Computed properties of HfSbTe4 (C2)

HfSbTe4 was derived from HfSbS4 (C2/m) by replacing S by Te, then rearranging the Sb and Hf atoms into a pattern of space group C2.

The geometry is from r2SCAN+D3(BJ) (VASP, 450 eV cutoff) under symmetry constraints. Single-point runs followed with TASK (VASP). Values from rev-vdW-DF2 (VASP) follow a separate relaxation.

Computing times, on virtual CPUs of a shared Intel Xeon server
Method | k-points | One run
r2SCAN+D3(BJ) (VASP) | 5×5×5 | 9.9 min on 16 CPUs
rev-vdW-DF2 (VASP) | 5×5×5 | 4.9 min on 16 CPUs
TASK (VASP) | 5×5×5 | 7.8 min on 16 CPUs
One run is the wall time to compute the 24-atom cell from scratch, at fixed geometry with those k-points, plus any analysis of its bands, orbitals and charges, which differs between methods.

TASK is a meta-GGA for band gaps, whose exchange depends strongly on the kinetic energy density, with LDA correlation. The density of states is a broadened average over interpolated bands, and can be 20% or more from the value at the Fermi level itself. In r2SCAN+D3(BJ) another ordering, of space group P-3m1, lies 10 meV/atom lower.

Property | Method and value
Formation energy (eV/atom) | r2SCAN+D3(BJ) gives −0.492, rev-vdW-DF2 gives −0.395
Volume per atom (Å³) | r2SCAN+D3(BJ) gives 32.11, rev-vdW-DF2 gives 31.74
Density of states within 0.4 eV of E_F (states/eV per atom) | r2SCAN+D3(BJ) gives 0.45, rev-vdW-DF2 gives 0.52, TASK gives 0.39

It has no band gap in r2SCAN+D3(BJ), and the states at the Fermi level are mainly Te p.

The crystal is monoclinic, C2 (No. 5), with a = 14.218 Å, b = 8.204 Å, c = 14.953 Å, β = 117.9°. Its sites are Te 4c (0.1459, 0.272, 0.1328), 4c (0.3508, 0.015, 0.3726), 4c (0.1446, 0.752, 0.1320), 4c (0.3496, 0.496, 0.3708), 4c (0.1095, 0.256, 0.3712), 4c (0.4052, 0.014, 0.1318), 4c (0.1036, 0.757, 0.3719), 4c (0.0983, 0.012, 0.8617); Sb 2a (0, 0.012, 0), 2b (0, 0.256, 1/2), 4c (0.2502, 0.763, 0.0008); Hf 2a (0, 0.511, 0), 2b (0, 0.756, 1/2), 4c (0.2502, 0.007, 0.4999).